Crystal record: Ag5InPO6 (P312)

This crystal was derived from Ag5InAsO6 (P312; itself made from Ag5Pb2O6 by substitution) by replacing As by P.

PBEsol: plane-wave DFT (VASP), gave the structure
MACE-MPA-0: machine-learned potential, relaxed for itself

Computing times, on virtual CPUs of a shared server
Method | k-points | One run
PBEsol (VASP) | 6×6×5 | 3.8 min on 2 CPUs
LAK (VASP) | 6×6×5 | 5 min on 6 CPUs
MACE-MPA-0 | n/a | under 1 s on 1 CPU
One run is the wall time to compute the 13-atom cell from scratch, at fixed geometry with those k-points, plus any analysis of its bands, orbitals and charges, which differs between methods.

The density of states is a broadened average over interpolated bands, and can be 20% or more from the value at the Fermi level itself. The formation energy's elemental references include orthorhombic P.

Trigonal, P312 (No. 149), with a = 5.449 Å, c = 6.326 Å
O 6l (0.0831, 0.3902, 0.342)
P 1d (1/3, 2/3, 1/2)
Ag 2i (2/3, 1/3, 0.212), 3j (0.1678, 0.3356, 0)
In 1b (0, 0, 1/2)

At 0 K, MACE-MPA-0 finds no imaginary vibration at the zone centre.

Method | Formation energy (eV/atom) | Volume per atom (Å³) | Bulk modulus (GPa) | Density of states within 0.4 eV of E_F (states/eV per atom)
PBEsol | −0.844 | 12.51 | n/a | 0.16
MACE-MPA-0 | −0.892 | 13.23 | 131 | n/a

It has no band gap in PBEsol, and the states at the Fermi level are mainly O p and Ag d.